Relaxed structures: Rb2S

Hydrostatic pressure was applied to Rb2S. The atoms and the lattice relaxed at each pressure.

Rb2S (Fm-3m), relaxed in PBE+D3(BJ) (Quantum ESPRESSO):
{"group": "Fm-3m", "cell": {"a": 7.706}, "sites": [["Rb", "8c", 0.25, 0.25, 0.25], ["S", "4a", 0, 0, 0]]}

Rb2S (Fm-3m), at 1 GPa, relaxed in PBEsol (VASP):
{"group": "Fm-3m", "cell": {"a": 7.55}, "sites": [["Rb", "8c", 0.25, 0.25, 0.25], ["S", "4a", 0, 0, 0]]}

Rb2S (Fm-3m), at 1 GPa, relaxed in PBE+D3(BJ) (Quantum ESPRESSO):
{"group": "Fm-3m", "cell": {"a": 7.576}, "sites": [["Rb", "8c", 0.25, 0.25, 0.25], ["S", "4a", 0, 0, 0]]}

Rb2S (Fm-3m), at 1 GPa, relaxed in r2SCAN (GPAW):
{"group": "Fm-3m", "cell": {"a": 7.629}, "sites": [["Rb", "8c", 0.25, 0.25, 0.25], ["S", "4a", 0, 0, 0]]}

Rb2S (Fm-3m), at 2 GPa, relaxed in PBE+D3(BJ) (Quantum ESPRESSO):
{"group": "Fm-3m", "cell": {"a": 7.471}, "sites": [["Rb", "8c", 0.25, 0.25, 0.25], ["S", "4a", 0, 0, 0]]}

Rb2S (Fm-3m), at 2 GPa, relaxed in r2SCAN (GPAW):
{"group": "Fm-3m", "cell": {"a": 7.526}, "sites": [["Rb", "8c", 0.25, 0.25, 0.25], ["S", "4a", 0, 0, 0]]}

Rb2S (Fm-3m), at 3 GPa, relaxed in PBEsol (VASP):
{"group": "Fm-3m", "cell": {"a": 7.359}, "sites": [["Rb", "8c", 0.25, 0.25, 0.25], ["S", "4a", 0, 0, 0]]}

Rb2S (Fm-3m), at 3 GPa, relaxed in PBE+D3(BJ) (Quantum ESPRESSO):
{"group": "Fm-3m", "cell": {"a": 7.382}, "sites": [["Rb", "8c", 0.25, 0.25, 0.25], ["S", "4a", 0, 0, 0]]}

Rb2S (Fm-3m), at 3 GPa, relaxed in r2SCAN (GPAW):
{"group": "Fm-3m", "cell": {"a": 7.438}, "sites": [["Rb", "8c", 0.25, 0.25, 0.25], ["S", "4a", 0, 0, 0]]}
